Nb2VCN2 (Amm2)

This crystal was derived from Ta2VCN2 (Amm2; itself made from TaN by substitution) by replacing Ta by Nb.

Structure relaxed by PBE in the program VASP. Relaxed separately: the machine-learned potential PET-OMat-S.

Computing times, on virtual CPUs of a shared server
Method | k-points | One run
PBE (VASP) | 13×9×9 | 1.8 min on 2 CPUs
LAK (VASP) | 13×9×9 | 3.8 min on 4 CPUs
PET-OMat-S | n/a | under 1 s on 1 CPU
One run is the wall time to compute the 6-atom cell from scratch, at fixed geometry with those k-points, plus any analysis of its bands, orbitals and charges, which differs between methods.

The density of states is a broadened average over interpolated bands, and can be 20% or more from the value at the Fermi level itself. The formation energy's elemental references include diamond-cubic C.

data_Nb2VCN2
_symmetry_space_group_name_H-M 'Amm2'
_symmetry_Int_Tables_number 38
_cell_length_a 2.903
_cell_length_b 9.042
_cell_length_c 5.126
_cell_angle_alpha 90
_cell_angle_beta 90
_cell_angle_gamma 90
loop_
_atom_site_label
_atom_site_fract_x
_atom_site_fract_y
_atom_site_fract_z
C1 0 0 0.6289
N1 0 0.1864 0.1836
V1 0 0 0.0071
Nb1 0.5 0.1664 0.4984

Property | PBE | PET-OMat-S
Formation energy (eV/atom) | −0.835 | −0.760
Volume per atom (Å³) | 11.21 | 11.31
Bulk modulus (GPa) | n/a | 264
Density of states at E_F (states/eV per atom) | 0.22 | n/a

It has no band gap in PBE, and the states at the Fermi level are mainly Nb d and V d. Local-orbital optB88-vdW in the program SIESTA disagrees on the formation energy, giving −1.106 eV/atom.

At 0 K, PET-OMat-S finds no imaginary vibration in a supercell of 48 atoms.